Relaxed structures: TlMgLaMoO6

In TlMgLaMoO6, every Mg atom was replaced by Ca, Mn, Zn or Cd. Each began in the structure of TlMgLaMoO6, and the atoms and the lattice relaxed within its symmetry.

TlMnLaMoO6 (F-43m), held on the lattice of TlMgLaMoO6, spin-polarized, relaxed in PBE (GPAW):
{"group": "F-43m", "cell": {"a": 8.011}, "sites": [["La", "4c", 0.25, 0.25, 0.25], ["Mn", "4a", 0, 0, 0], ["Mo", "4b", 0, 0, 0.5], ["O", "24f", 0, 0, 0.256], ["Tl", "4d", 0.25, 0.25, 0.75]]}
